Relaxed structures: Ca4PBr5

Films of Ca4PBr5 with (010) faces were cut to different thicknesses. Each has the bulk's composition, and bare surfaces. Indices refer to the conventional cell of the ordered crystal (C2/m). The in-plane lattice was held at the bulk's, and all atoms relaxed.

Ca4PBr5 (C2/m), relaxed in HSE06:
{"group": "C2/m", "cell": {"a": 18.316, "b": 4.226, "c": 8.339, "beta": 104.3}, "sites": [["Br", "2c", 0, 0, 0.5], ["Br", "4i", 0.1657, 0.5, 0.3352], ["Br", "4i", 0.1702, 0.5, 0.8543], ["Ca", "4i", 0.0008, 0.5, 0.2323], ["Ca", "4i", 0.1592, 0, 0.0986], ["P", "2a", 0, 0, 0]]}

Ca4PBr5 (C2/m), relaxed in r2SCAN:
{"group": "C2/m", "cell": {"a": 18.222, "b": 4.209, "c": 8.281, "beta": 104.69}, "sites": [["Br", "2c", 0, 0, 0.5], ["Br", "4i", 0.1674, 0.5, 0.3391], ["Br", "4i", 0.1697, 0.5, 0.8512], ["Ca", "4i", 0.0015, 0.5, 0.2343], ["Ca", "4i", 0.1602, 0, 0.0995], ["P", "2a", 0, 0, 0]]}

The (010) surface of Ca4PBr5 (C2/m), 4.2 Å film, relaxed in HSE06:
20
Lattice="18.1641 -0.0633 0 -1.7312 8.1577 0 0 0 15.0784" pbc="T T F"
Br 9.082 -0.032 5.737
Br 15.659 2.545 6.122
Br 0.774 5.55 6.122
Br 3.003 2.549 6.253
Br 13.43 5.545 6.253
Ca 0.215 2.637 7.188
Ca 16.218 5.457 7.188
P 8.216 4.047 7.252
Ca 15.494 0 7.493
Ca 0.939 8.094 7.493
Ca 10.886 3.984 7.585
Ca 5.547 4.111 7.585
P 0 0 7.826
Ca 8.002 1.41 7.89
Ca 8.431 6.684 7.89
Br 5.213 1.498 8.825
Br 11.22 6.596 8.825
Br 10.722 1.439 8.957
Br 5.711 6.655 8.957
Br -0.866 4.079 9.342

The (010) surface of Ca4PBr5 (C2/m), 4.2 Å film, relaxed in PBEsol:
20
Lattice="17.8145 0.0022 0 -1.669 8.02 0 0 0 15.0784" pbc="T T F"
Br 8.907 0.001 5.795
Br 15.342 2.563 6.106
Br 0.803 5.459 6.106
Br 2.987 2.487 6.219
Br 13.159 5.535 6.219
Ca 0.229 2.602 7.136
Ca 15.917 5.42 7.136
P 8.073 4.011 7.267
Ca 15.158 0.07 7.519
Ca 0.987 7.952 7.519
Ca 10.729 3.943 7.56
Ca 5.417 4.079 7.56
P 0 0 7.811
Ca 7.844 1.409 7.943
Ca 8.302 6.613 7.943
Br 5.086 1.524 8.86
Br 11.059 6.498 8.86
Br 10.545 1.45 8.973
Br 5.601 6.572 8.973
Br -0.834 4.01 9.283

The (010) surface of Ca4PBr5 (C2/m), 4.2 Å film, relaxed in r2SCAN:
20
Lattice="18.003 0.004 0 -1.6858 8.1069 0 0 0 15.0784" pbc="T T F"
Br 9.001 0.002 5.786
Br 15.5 2.59 6.096
Br 0.817 5.521 6.096
Br 3.012 2.495 6.196
Br 13.305 5.616 6.196
Ca 0.229 2.619 7.129
Ca 16.088 5.492 7.129
P 8.159 4.055 7.252
Ca 15.325 0.074 7.529
Ca 10.836 3.985 7.549
Ca 5.481 4.126 7.549
Ca 0.992 8.037 7.529
P 0 0 7.826
Ca 7.93 1.436 7.949
Ca 8.387 6.675 7.949
Br 5.147 1.561 8.883
Br 11.171 6.55 8.883
Br 10.661 1.469 8.982
Br 5.656 6.642 8.982
Br -0.843 4.053 9.292

The (010) surface of Ca4PBr5 (C2/m), 6.2 Å film, relaxed in HSE06:
30
Lattice="18.1641 -0.0633 0 -1.7312 8.1577 0 0 0 17.1569" pbc="T T F"
Br 15.708 2.945 5.568
Br 0.725 5.149 5.568
Br 2.802 1.33 5.977
Br 13.631 6.764 5.977
Ca 0.137 2.35 6.477
Ca 16.296 5.744 6.477
Ca 6.632 1.909 6.582
P 8.216 4.047 6.589
Ca 9.801 6.185 6.582
Br 9.082 -0.032 6.687
P 0 0 8.578
Ca 2.81 0.139 8.578
Br 12.395 0.235 8.578
Ca 9.72 2.734 8.578
Br 4.819 3.181 8.578
Br -0.866 4.079 8.578
Br 11.614 4.913 8.578
Ca 6.712 5.361 8.578
Br 4.038 7.86 8.578
Ca 13.623 7.956 8.578
Br 9.082 -0.032 10.47
Ca 6.632 1.909 10.574
P 8.216 4.047 10.568
Ca 9.801 6.185 10.574
Ca 0.137 2.35 10.68
Ca 16.296 5.744 10.68
Br 2.802 1.33 11.18
Br 13.631 6.764 11.18
Br 15.708 2.945 11.589
Br 0.725 5.149 11.589

The (010) surface of Ca4PBr5 (C2/m), 6.2 Å film, relaxed in PBEsol:
30
Lattice="17.8145 0.0022 0 -1.669 8.02 0 0 0 17.1569" pbc="T T F"
Br 15.401 2.932 5.646
Br 0.744 5.09 5.646
Br 2.817 1.277 6.027
Br 13.329 6.745 6.027
Ca 0.18 2.307 6.517
Ca 15.965 5.715 6.517
Ca 6.493 1.889 6.613
P 8.073 4.011 6.629
Ca 9.653 6.134 6.613
Br 8.907 0.001 6.714
P 0 0 8.578
Ca 2.788 0.025 8.578
Br 12.108 0.338 8.578
Ca 9.574 2.686 8.578
Br 4.716 3.137 8.578
Br -0.834 4.01 8.578
Br 11.429 4.885 8.578
Ca 6.571 5.336 8.578
Br 4.038 7.685 8.578
Ca 13.358 7.997 8.578
Br 8.907 0.001 10.443
Ca 6.493 1.889 10.544
P 8.073 4.011 10.528
Ca 9.653 6.134 10.544
Ca 0.18 2.307 10.64
Ca 15.965 5.715 10.64
Br 2.817 1.277 11.13
Br 13.329 6.745 11.13
Br 15.401 2.932 11.511
Br 0.744 5.09 11.511

The (010) surface of Ca4PBr5 (C2/m), 6.2 Å film, relaxed in r2SCAN:
30
Lattice="18.003 0.004 0 -1.6858 8.1069 0 0 0 17.1569" pbc="T T F"
Br 15.566 2.956 5.607
Br 0.751 5.155 5.607
Br 2.842 1.298 5.994
Br 13.475 6.813 5.994
Ca 0.184 2.335 6.491
Ca 16.133 5.776 6.491
Ca 6.555 1.928 6.579
P 8.159 4.055 6.605
Ca 9.763 6.183 6.579
Br 9.001 0.002 6.686
P 0 0 8.578
Ca 2.811 0.035 8.578
Br 12.256 0.331 8.578
Ca 9.668 2.713 8.578
Br 4.761 3.202 8.578
Br -0.843 4.053 8.578
Br 11.556 4.909 8.578
Ca 6.649 5.398 8.578
Br 4.062 7.78 8.578
Ca 13.506 8.076 8.578
Br 9.001 0.002 10.471
Ca 6.555 1.928 10.577
P 8.159 4.055 10.552
Ca 9.763 6.183 10.577
Ca 0.184 2.335 10.666
Ca 16.133 5.776 10.666
Br 2.842 1.298 11.162
Br 13.475 6.813 11.162
Br 15.566 2.956 11.55
Br 0.751 5.155 11.55

The (010) surface of Ca4PBr5 (C2/m), 8.3 Å film, relaxed in HSE06:
40
Lattice="18.1641 -0.0633 0 -1.7312 8.1577 0 0 0 19.2353" pbc="T T F"
Br 2.961 1.947 6.118
Br 13.472 6.147 6.118
Br 15.689 2.47 6.258
P 8.216 4.047 6.33
Br 0.744 5.625 6.258
Br 9.082 -0.032 6.433
Ca 5.621 3.383 6.555
Ca 10.812 4.712 6.555
Ca 0.235 2.431 7.037
Ca 16.198 5.664 7.037
Ca 8.673 2.129 8.219
Ca 7.76 5.965 8.219
Ca 2.828 0 8.346
Ca 13.605 8.094 8.346
Br 11.636 2.693 8.427
Br 4.797 5.401 8.427
P 0 0 8.489
Br 5.692 1.531 8.79
Br 10.741 6.563 8.79
Br -0.866 4.079 9.1
Br 9.082 -0.032 10.135
Br 2.524 2.516 10.445
Br 13.909 5.578 10.445
P 8.216 4.047 10.747
Br 14.744 1.291 10.808
Br 1.688 6.804 10.808
Ca 5.388 4.047 10.889
Ca 11.044 4.047 10.889
Ca 17.707 1.855 11.016
Ca -1.274 6.239 11.016
Ca 7.981 1.616 12.198
Ca 8.452 6.478 12.198
Ca 2.596 0.665 12.68
Ca 13.837 7.43 12.68
Br -0.866 4.079 12.802
P 0 0 12.905
Br 10.692 1.514 12.977
Br 5.741 6.58 12.977
Br 5.255 2.1 13.117
Br 11.178 5.994 13.117

The (010) surface of Ca4PBr5 (C2/m), 8.3 Å film, relaxed in PBEsol:
40
Lattice="17.8145 0.0022 0 -1.669 8.02 0 0 0 19.2353" pbc="T T F"
Br 2.932 1.866 6.149
Br 13.214 6.156 6.149
Br 15.369 2.515 6.342
Br 0.776 5.507 6.342
Br 8.907 0.001 6.448
P 8.073 4.011 6.351
Ca 5.499 3.342 6.599
Ca 10.647 4.68 6.599
Ca 0.263 2.406 7.091
Ca 15.883 5.616 7.091
Ca 8.526 2.126 8.235
Ca 7.62 5.896 8.235
Ca 15.01 0.027 8.377
Br 11.464 2.647 8.415
Br 4.682 5.375 8.415
Ca 1.135 7.995 8.377
P 0 0 8.526
Br 5.6 1.55 8.852
Br 10.546 6.472 8.852
Br -0.834 4.01 9.132
Br 8.907 0.001 10.103
Br 2.473 2.461 10.383
Br 13.672 5.561 10.383
P 8.073 4.011 10.709
Br 14.424 1.366 10.82
Br 1.722 6.656 10.82
Ca 5.269 4.036 10.858
Ca 10.877 3.986 10.858
Ca 17.362 1.887 11.001
Ca -1.216 6.135 11.001
Ca 7.81 1.605 12.144
Ca 8.335 6.417 12.144
Ca 2.574 0.669 12.636
Ca 13.572 7.354 12.636
Br -0.834 4.01 12.787
P 0 0 12.884
Br 10.518 1.498 12.893
Br 5.628 6.524 12.893
Br 5.141 2.145 13.087
Br 11.004 5.877 13.087

The (010) surface of Ca4PBr5 (C2/m), 8.3 Å film, relaxed in r2SCAN:
40
Lattice="18.003 0.004 0 -1.6858 8.1069 0 0 0 19.2353" pbc="T T F"
Br 2.947 1.913 6.113
Br 13.371 6.198 6.113
Br 15.522 2.525 6.3
P 8.159 4.055 6.323
Br 0.795 5.586 6.3
Br 9.001 0.002 6.411
Ca 5.563 3.382 6.547
Ca 10.754 4.729 6.547
Ca 0.249 2.417 7.061
Ca 16.068 5.694 7.061
Ca 8.616 2.147 8.212
Ca 7.702 5.964 8.212
Ca 15.164 0.026 8.353
Br 11.579 2.694 8.406
Br 4.738 5.417 8.406
Ca 1.153 8.085 8.353
P 0 0 8.511
Br 5.656 1.538 8.799
Br 10.662 6.573 8.799
Br -0.843 4.053 9.121
Br 9.001 0.002 10.114
Br 2.503 2.517 10.436
Br 13.814 5.594 10.436
P 8.159 4.055 10.724
Br 14.583 1.366 10.83
Br 1.735 6.745 10.83
Ca 10.998 4.034 10.883
Ca 5.32 4.077 10.883
Ca 17.546 1.913 11.024
Ca -1.229 6.198 11.024
Ca 7.909 1.638 12.175
Ca 8.408 6.473 12.175
Ca 2.595 0.674 12.688
Ca 13.722 7.437 12.688
Br -0.843 4.053 12.825
P 0 0 12.912
Br 10.639 1.534 12.935
Br 5.678 6.577 12.935
Br 5.212 2.143 13.122
Br 11.105 5.968 13.122
